Ga2Se2S (P1)

Ga2Se2S was modelled from Ga2Se3 (Cc) by replacing 33.3% of the Se by S in an ordered pattern.

Method
The geometry is from PBE (GPAW, 400 eV cutoff). Single-point runs followed with the hybrid HSE06@PBE (GPAW). Values from the machine-learned potential PET-MAD-S 1.6+D3(BJ) follow a separate relaxation.

Computing times, on virtual CPUs of a shared server
Method | k-points | One run
PBE (GPAW) | 5×5×4 | 2 min on 2 CPUs
HSE06@PBE (GPAW) | 3×3×2 | 1.7 min on 2 CPUs
PET-MAD-S 1.6+D3(BJ) | n/a | under 1 s on 1 CPU
One run is the wall time to compute the 10-atom cell from scratch, at fixed geometry with those k-points, plus any analysis of its bands, orbitals and charges, which differs between methods.

The formation energy's elemental references include the S8 molecule.

Properties
Method | Band gap (eV) | Formation energy (eV/atom) | Volume per atom (Å³) | Bulk modulus (GPa)
PBE | 1.10 | −0.613 | 24.94 | n/a
HSE06@PBE | 1.93 | n/a | n/a | n/a
PET-MAD-S 1.6+D3(BJ) | n/a | −0.764 | 23.37 | 40

In PBE the gap is direct; the valence edge is mainly Se p; the conduction edge is mainly Ga s and Se p.

Stability
At 0 K, PET-MAD-S 1.6+D3(BJ) finds no imaginary vibration in a supercell of 80 atoms. Its PBE energy of mixing from Ga2Se3 and Ga2S3 in the Cc structure is +5 meV/atom.

Structure
{"space_group": "P1 (No. 1)", "abc_angstrom": [6.631, 6.724, 6.749], "angles": [61.03, 81.16, 71.33], "sites": [["Ga", "1a", 0.503, 0.22, 0.5045], ["Ga", "1a", 0.009, 0.7158, 0.5028], ["Ga", "1a", 0.5064, 0.5841, 0.8231], ["Ga", "1a", 0.9991, 0.4178, 0.161], ["S", "1a", 0.8836, 0.4331, 0.836], ["Se", "1a", 0.3918, 0.2548, 0.1511], ["Se", "1a", 0.3599, 0.95, 0.8331], ["Se", "1a", 0.858, 0.785, 0.1701], ["S", "1a", 0.3868, 0.5971, 0.501], ["Se", "1a", 0.8975, 0.1018, 0.5174]]}